TaMoCu3Ni3 (P-6m2)

TaMoCu3Ni3 was built from Mo2Ru3Ni3 (P-6m2; itself made from WCo3 by substitution) by replacing Ru by Cu, then making a 1 + 1 superlattice of Mo and Ta (0001) planes.

VASP relaxed the cell in r2SCAN, with PBE PAW potentials (Ni, Cu, Mo_sv, Ta_pv), a 500 eV cutoff, Gaussian smearing of 0.1 eV. A copy was also relaxed with PBEsol (VASP) and the machine-learned potential MACE-MPA-0.

Computing times, on virtual CPUs of a shared Intel Xeon server
Method | k-points | One run
r2SCAN (VASP) | 8×8×8 | not given
r2SCAN (GPAW) | 8×8×8 | 3 min on 8 CPUs
PBEsol (VASP) | 8×8×8 | not given
MS-B86bl (VASP) | 8×8×8 | not given
r2SCAN+rVV10 (VASP) | 8×8×8 | not given
MACE-MPA-0 | n/a | under 1 s on 1 CPU
One run is the wall time to compute the 8-atom cell from scratch, at fixed geometry with those k-points, plus any analysis of its bands, orbitals and charges, which differs between methods.

A machine-learned potential finds that this structure, once disturbed, distorts and gains at least 14 meV per atom. The properties listed below are for a state with no moment on Ni. The density of states is a broadened average over interpolated bands, and can be 20% or more from the value at the Fermi level itself.

data_TaMoCu3Ni3
_symmetry_space_group_name_H-M 'P-6m2'
_symmetry_Int_Tables_number 187
_cell_length_a 5.25
_cell_length_b 5.25
_cell_length_c 4.147
_cell_angle_alpha 90
_cell_angle_beta 90
_cell_angle_gamma 120
loop_
_atom_site_label
_atom_site_fract_x
_atom_site_fract_y
_atom_site_fract_z
Ni1 0.1742 0.3485 0.5
Ta1 0 0 0
Mo1 0.6667 0.3333 0.5
Cu1 0.0094 0.5047 0

At 0 K, MACE-MPA-0 finds no imaginary vibration in a supercell of 64 atoms. In r2SCAN it is unstable against its elements.

Property | Method and value
Formation energy (eV/atom) | r2SCAN gives 0.117, PBEsol gives 0.076, MACE-MPA-0 gives 0.051
Volume per atom (Å³) | r2SCAN gives 12.37, PBEsol gives 12.22, MACE-MPA-0 gives 12.71
Bulk modulus (GPa) | MACE-MPA-0 gives 177
Density of states within 0.4 eV of E_F (states/eV per atom) | r2SCAN gives 1.01, PBEsol gives 1.05

It has no band gap in r2SCAN, and the states at the Fermi level are mainly Ni d and Mo d.